Relaxed structures: SnSiO4

One point defect at a time was put into SnSiO4: O vacancy (3-fold site); Si vacancy; Sn-on-Si antisite. The perfect cell has 24 atoms. Its lattice was held, and the atoms relaxed.

A neutral Sn-on-Si antisite in SnSiO4 (P-421m), 24-atom cell, relaxed in PBEsol (VASP):
24
Lattice="4.4733 -4.4733 0 4.4733 4.4733 0 -4.4733 0 5.9409" pbc="T T T"
Sn 4.473 2.237 0.724
Sn 4.473 -2.237 0.885
O 3.06 -0.824 0.878
O 1.413 0.824 0.878
O 5.891 0.818 0.944
O 3.055 3.655 0.944
O 0.992 -1.245 2.198
Si 2.237 0 2.242
O 3.481 1.245 2.198
Si 6.71 0 2.274
O 3.563 -3.147 2.418
O 5.384 -1.326 2.418
O 1.398 -3.634 3.545
O -1.398 -0.839 3.545
Sn 0 -2.237 3.644
O 3.137 -0.9 3.556
O 1.336 0.9 3.556
Si 0 2.237 3.647
O -0.814 1.423 5
O 0.814 3.051 5
O 0.861 -1.375 5.23
Sn -2.237 0 5.171
Sn 2.237 0 5.167
O 3.612 1.375 5.23
